Relaxed structures: Mn6ZnGeC2

Shear strain was applied to Mn6ZnGeC2 between [100] and [001]. The strain is the decrease of the right angle between them, in hundredths of a radian. Indices refer to the conventional cell of the ordered crystal (P4/mmm). Only the atoms relaxed in the strained cells.

Mn6ZnGeC2 (P4/mmm), spin-polarized, relaxed in PBEsol (VASP):
{"group": "P4/mmm", "cell": {"a": 3.755, "c": 7.58}, "sites": [["C", "2h", 0.5, 0.5, 0.2482], ["Ge", "1b", 0, 0, 0.5], ["Mn", "1c", 0.5, 0.5, 0], ["Mn", "1d", 0.5, 0.5, 0.5], ["Mn", "4i", 0, 0.5, 0.2625], ["Zn", "1a", 0, 0, 0]]}

Mn6ZnGeC2 (P4/mmm), +2.25% shear strain between [100] and [001], spin-polarized, relaxed in PBEsol (VASP):
{"group": "P2/m", "cell": {"a": 3.755, "b": 3.755, "c": 7.58, "beta": 91.29}, "sites": [["C", "2n", 0.4925, 0.5, 0.2482], ["Ge", "1c", 0, 0, 0.5], ["Mn", "1e", 0.5, 0.5, 0], ["Mn", "1h", 0.5, 0.5, 0.5], ["Mn", "2m", 0.4966, 0, 0.2627], ["Mn", "2n", 0.0062, 0.5, 0.7374], ["Zn", "1a", 0, 0, 0]]}

Mn6ZnGeC2 (P4/mmm), +4.5% shear strain between [100] and [001], spin-polarized, relaxed in PBEsol (VASP):
{"group": "P2/m", "cell": {"a": 3.756, "b": 3.755, "c": 7.582, "beta": 92.58}, "sites": [["C", "2n", 0.4853, 0.5, 0.2481], ["Ge", "1c", 0, 0, 0.5], ["Mn", "1e", 0.5, 0.5, 0], ["Mn", "1h", 0.5, 0.5, 0.5], ["Mn", "2m", 0.493, 0, 0.2632], ["Mn", "2n", 0.0122, 0.5, 0.7371], ["Zn", "1a", 0, 0, 0]]}

Mn6ZnGeC2 (P4/mmm), +6.75% shear strain between [100] and [001], spin-polarized, relaxed in PBEsol (VASP):
{"group": "P2/m", "cell": {"a": 3.757, "b": 3.755, "c": 7.584, "beta": 93.87}, "sites": [["C", "2n", 0.4794, 0.5, 0.2478], ["Ge", "1c", 0, 0, 0.5], ["Mn", "1e", 0.5, 0.5, 0], ["Mn", "1h", 0.5, 0.5, 0.5], ["Mn", "2m", 0.49, 0, 0.2636], ["Mn", "2n", 0.0168, 0.5, 0.7366], ["Zn", "1a", 0, 0, 0]]}
